Relaxed structures: CaMnBi2

A uniaxial stress strained CaMnBi2 along [100]. Positive strain is tensile. Indices refer to the conventional cell of the ordered crystal (I4/mmm). The atoms and the rest of the lattice relaxed, so that the only stress is the imposed one.

CaMnBi2 (I-4m2), +1.5% uniaxial strain along [100], spin-polarized, relaxed in PBEsol (VASP):
{"group": "Imm2", "cell": {"a": 4.425, "b": 4.514, "c": 20.991}, "sites": [["Bi", "2a", 0, 0, 0.3287], ["Bi", "2a", 0, 0, 0.6713], ["Bi", "2b", 0, 0.5, 0.0001], ["Bi", "2b", 0, 0.5, 0.4999], ["Ca", "2a", 0, 0, 0.1218], ["Ca", "2a", 0, 0, 0.8782], ["Mn", "2b", 0, 0.5, 0.251], ["Mn", "2b", 0, 0.5, 0.749]]}

CaMnBi2 (I-4m2), +3% uniaxial strain along [100], spin-polarized, relaxed in PBEsol (VASP):
{"group": "Immm", "cell": {"a": 4.403, "b": 4.58, "c": 20.892}, "sites": [["Bi", "2a", 0, 0, 0], ["Bi", "2c", 0, 0, 0.5], ["Bi", "4j", 0, 0.5, 0.1715], ["Ca", "4j", 0, 0.5, 0.3777], ["Mn", "4i", 0, 0, 0.2481]]}

CaMnBi2 (I-4m2), +4.5% uniaxial strain along [100], spin-polarized, relaxed in PBEsol (VASP):
{"group": "Immm", "cell": {"a": 4.385, "b": 4.647, "c": 20.793}, "sites": [["Bi", "2b", 0, 0.5, 0.5], ["Bi", "2d", 0, 0.5, 0], ["Bi", "4i", 0, 0, 0.1717], ["Ca", "4i", 0, 0, 0.3773], ["Mn", "4j", 0, 0.5, 0.2473]]}

CaMnBi2 (I-4m2), +4.5% uniaxial strain along [100], other dimensions held, spin-polarized, relaxed in PBEsol (VASP):
{"group": "Immm", "cell": {"a": 4.447, "b": 4.647, "c": 21.095}, "sites": [["Bi", "2b", 0, 0.5, 0.5], ["Bi", "2d", 0, 0.5, 0], ["Bi", "4i", 0, 0, 0.3272], ["Ca", "4i", 0, 0, 0.122], ["Mn", "4j", 0, 0.5, 0.252]]}
